Relaxed structures: InGaAlN3

In InGaAlN3, every N atom was replaced by P, As or Sb. Each began in the structure of InGaAlN3, and the atoms and the lattice relaxed within its symmetry.

InGaAlP3 (P3m1), relaxed in PBE (VASP):
{"group": "P3m1", "cell": {"a": 3.987, "c": 19.734}, "sites": [["Al", "1a", 0, 0, 0.8338], ["Al", "1b", "1/3", "2/3", 0.9934], ["Ga", "1b", "1/3", "2/3", 0.333], ["Ga", "1b", "1/3", "2/3", 0.6733], ["In", "1a", 0, 0, 0.1619], ["In", "1a", 0, 0, 0.5024], ["P", "1a", 0, 0, 0.0313], ["P", "1a", 0, 0, 0.3718], ["P", "1a", 0, 0, 0.7125], ["P", "1b", "1/3", "2/3", 0.2122], ["P", "1b", "1/3", "2/3", 0.5525], ["P", "1b", "1/3", "2/3", 0.8721]]}

InGaAlAs3 (P3m1), relaxed in PBE (VASP):
{"group": "P3m1", "cell": {"a": 4.153, "c": 20.561}, "sites": [["Al", "1a", 0, 0, 0.8339], ["Al", "1b", "1/3", "2/3", 0.9937], ["As", "1a", 0, 0, 0.0317], ["As", "1a", 0, 0, 0.3719], ["As", "1a", 0, 0, 0.7124], ["As", "1b", "1/3", "2/3", 0.2117], ["As", "1b", "1/3", "2/3", 0.552], ["As", "1b", "1/3", "2/3", 0.8723], ["Ga", "1b", "1/3", "2/3", 0.333], ["Ga", "1b", "1/3", "2/3", 0.6731], ["In", "1a", 0, 0, 0.1619], ["In", "1a", 0, 0, 0.5022]]}

InGaAlSb3 (P3m1), relaxed in PBE (VASP):
{"group": "P3m1", "cell": {"a": 4.483, "c": 22.213}, "sites": [["Al", "1a", 0, 0, 0.8332], ["Al", "1b", "1/3", "2/3", 0.9949], ["Ga", "1b", "1/3", "2/3", 0.3335], ["Ga", "1b", "1/3", "2/3", 0.6719], ["In", "1a", 0, 0, 0.1629], ["In", "1a", 0, 0, 0.5015], ["Sb", "1a", 0, 0, 0.0338], ["Sb", "1a", 0, 0, 0.3723], ["Sb", "1a", 0, 0, 0.711], ["Sb", "1b", "1/3", "2/3", 0.2118], ["Sb", "1b", "1/3", "2/3", 0.5505], ["Sb", "1b", "1/3", "2/3", 0.8726]]}
